Crystal record: YMn3Ta3Sn6 (P6mm)

YMn3Ta3Sn6 was derived from YMn3Nb3Ge6 (P6mm; itself made from TbMn6Sn6 by substitution) by replacing Nb by Ta, then replacing Ge by Sn.

Method
Structure relaxed by r2SCAN in our DFT code. Relaxed separately: PBEsol (our DFT code) and the machine-learned potential PET-OMat-S.

Computing times, on virtual CPUs of a shared Intel Xeon (Granite Rapids) server
Method | k-points | One run
r2SCAN (our DFT code) | 7×7×4 | 2.2 min on 6 CPUs
r2SCAN (VASP) | 7×7×4 | not given
PBEsol (our DFT code) | 7×7×4 | 1.8 min on 4 CPUs
r2SCAN (our DFT code, second run) | 7×7×4 | 3.5 min on 2 CPUs
PET-OMat-S | n/a | under 1 s on 1 CPU
One run is the wall time to compute the 13-atom cell from scratch, at fixed geometry with those k-points, plus any analysis of its bands, orbitals and charges, which differs between methods.

r2SCAN tends to overstate a metal's moments. The formation energy's elemental references include antiferromagnetic fcc Mn. Bulk YMn3Ta3Sn6 was computed with parallel spins. At its relaxed geometry under PBEsol, the lower of two antiparallel starts ends about 25 meV per magnetic atom higher, and no other order was tried. That test may not hold for r2SCAN, which finds much larger moments. The k-mesh alone can make changes of about 3% in the density of states, so its trend here is hardly resolved.

Properties
Formation energy (eV/atom): r2SCAN gives −0.218, PBEsol gives −0.192, PET-OMat-S gives −0.168
Spin moment per atom (μB): r2SCAN gives 0.82, PBEsol gives 0.53
Volume per atom (Å³): r2SCAN gives 20.41, PBEsol gives 19.04, PET-OMat-S gives 19.99
Bulk modulus (GPa): PET-OMat-S gives 89

It has no band gap in r2SCAN, and the states at the Fermi level are mainly Mn d and Ta d.

Stability
At 0 K, PET-OMat-S finds no imaginary vibration in a supercell of 52 atoms.

Structure
data_YMn3Ta3Sn6
_symmetry_space_group_name_H-M 'P6mm'
_symmetry_Int_Tables_number 183
_cell_length_a 5.728
_cell_length_b 5.728
_cell_length_c 9.34
_cell_angle_alpha 90
_cell_angle_beta 90
_cell_angle_gamma 120
loop_
_atom_site_label
_atom_site_fract_x
_atom_site_fract_y
_atom_site_fract_z
Mn1 0 0.5 0.7507
Sn1 0.3333 0.6667 0.992
Sn2 0.3333 0.6667 0.5051
Sn3 0 0 0.6664
Sn4 0 0 0.3403
Y1 0 0 0.0061
Ta1 0 0.5 0.2469